Magnetic moments of Hf3Cr2Ga3 (P63/mcm)

The starting structure is that of Hf3Ti2Ga3 (P63/mcm), with Ti replaced by Cr.

VASP relaxed the atoms and the lattice in PBE, with PBE PAW potentials (Cr_pv, Ga_d, Hf_pv), a 520 eV cutoff, Gaussian smearing of 0.1 eV and 4×4×5 k-points along the computed cell's own vectors. The spins are collinear and spin–orbit coupling is left out, so no moment has an orbital part. An atom's moment is the part within a sphere round it, so the atoms' moments needn't add up to the cell's. In a test, such moments on V to Ni lay typically 0.2 to 0.4 μB from measured ordered moments. In a test, a search of spin orders like the one below ended with antiparallel spins for three in four known antiferromagnets, and with parallel ones for seven in eight ferromagnets.

Computing times, on virtual CPUs of a shared Intel Xeon server
Method | k-points | Work | Runs | Total CPU time
PBE (VASP) | 4×4×5 | 1 cell of 16 atoms, relaxed | 9 | 3.3 h
A total includes any relaxation, mostly from another method's geometry, and further runs for band edges, spin states, other properties or references, whose cells and meshes can differ.

The PBE formation energy is against the pure elements, each relaxed by the same method, and has no fitted corrections. In a test on known compounds, such values lay typically 0.05 eV per atom from measured enthalpies, and over 0.18 in one case of ten. It doesn't show whether the crystal is stable against other compounds.

Net spin moment of the 16-atom cell: PBE gives 0.00 μB
Formation energy: PBE gives −0.285 eV/atom
Volume: PBE gives 16.80 Å³ per atom

In PBE the state given has antiparallel spins that cancel, and no gap or one of under 0.1 eV. Its spins started with sizes of 3 μB on Cr. The crystal was first relaxed from a start with parallel spins, and two other patterns of signs were then tried at that geometry. The lower lay 3 meV per atom of Cr below the first state, so it was relaxed in its turn and is the one given. The first had no atom with a moment of 0.1 μB or more, with a net moment of 0.00 μB for this cell. So small a difference leaves the true order open. The relaxation kept the symmetry of the atoms and their starting spins. Any distortions of under 0.02 Å were then averaged out.

The crystal is hexagonal (P63/mcm). Its 16-atom cell in extended XYZ format, in Å:
16
Lattice="7.7538 0 0 -3.8769 6.715 0 0 0 5.1623" pbc="T T T"
Cr 3.877 2.238 2.581
Cr 0 4.477 2.581
Cr 0 4.477 0
Cr 3.877 2.238 0
Ga -1.569 2.718 3.872
Ga -2.307 3.997 1.291
Ga 2.307 3.997 3.872
Ga 1.569 2.718 1.291
Ga 3.139 0 3.872
Ga 4.615 0 1.291
Hf -2.927 5.07 3.872
Hf -0.95 1.645 1.291
Hf 0.95 1.645 3.872
Hf 2.927 5.07 1.291
Hf 5.854 0 3.872
Hf 1.9 0 1.291

Spin moments in μB, in the same order of atoms:
PBE: 1.57 −1.57 1.57 −1.57 0.00 0.00 0.00 0.00 0.00 0.00 0.00 0.00 0.00 0.00 0.00 0.00